Relaxed structures: Pb2SnS4

In Pb2SnS4, every S atom was replaced by Se or Te. Each began in the structure of Pb2SnS4, and the atoms and the lattice relaxed within its symmetry.

Pb2SnS4 (Ama2), relaxed in AM05 (VASP):
{"group": "Ama2", "cell": {"a": 9.786, "b": 10.194, "c": 7.312}, "sites": [["Pb", "4a", 0, 0, 0.2197], ["Pb", "4b", 0.25, 0.1919, 0.6563], ["S", "4b", 0.25, 0.0658, 0.0135], ["S", "4b", 0.25, 0.4536, 0.9636], ["S", "8c", 0.0512, 0.2685, 0.3705], ["Sn", "4b", 0.25, 0.2734, 0.1764]]}

Pb2SnSe4 (Ama2), relaxed in AM05 (VASP):
{"group": "Ama2", "cell": {"a": 10.278, "b": 10.475, "c": 7.547}, "sites": [["Pb", "4a", 0, 0, 0.2213], ["Pb", "4b", 0.25, 0.1941, 0.6526], ["Se", "4b", 0.25, 0.0584, 0.0111], ["Se", "4b", 0.25, 0.4528, 0.9544], ["Se", "8c", 0.0488, 0.2707, 0.3763], ["Sn", "4b", 0.25, 0.2713, 0.1787]]}

Pb2SnTe4 (Ama2), unstable to distortion according to a learned potential, relaxed in AM05 (VASP):
{"group": "Ama2", "cell": {"a": 10.867, "b": 11.086, "c": 8.034}, "sites": [["Pb", "4a", 0, 0, 0.2289], ["Pb", "4b", 0.25, 0.1988, 0.6485], ["Sn", "4b", 0.25, 0.2665, 0.1783], ["Te", "4b", 0.25, 0.0494, 0.004], ["Te", "4b", 0.25, 0.4569, 0.9536], ["Te", "8c", 0.0423, 0.2711, 0.3787]]}

Pb2SnSe4 (Ama2), held on the lattice of Pb2SnS4, relaxed in PBE (Quantum ESPRESSO):
{"group": "Ama2", "cell": {"a": 9.945, "b": 10.457, "c": 7.448}, "sites": [["Pb", "4a", 0, 0, 0.2263], ["Pb", "4b", 0.25, 0.2038, 0.6617], ["Se", "4b", 0.25, 0.0577, 0.0031], ["Se", "4b", 0.25, 0.4629, 0.9627], ["Se", "8c", 0.0396, 0.2785, 0.3705], ["Sn", "4b", 0.25, 0.2728, 0.1757]]}

Pb2SnSe4 (Ama2), held on the lattice of Pb2SnS4, relaxed in AM05 (VASP):
{"group": "Ama2", "cell": {"a": 9.787, "b": 10.195, "c": 7.312}, "sites": [["Pb", "4a", 0, 0, 0.225], ["Pb", "4b", 0.25, 0.2117, 0.6639], ["Se", "4b", 0.25, 0.0554, 0.9996], ["Se", "4b", 0.25, 0.4669, 0.9626], ["Se", "8c", 0.0367, 0.281, 0.3715], ["Sn", "4b", 0.25, 0.2731, 0.1765]]}
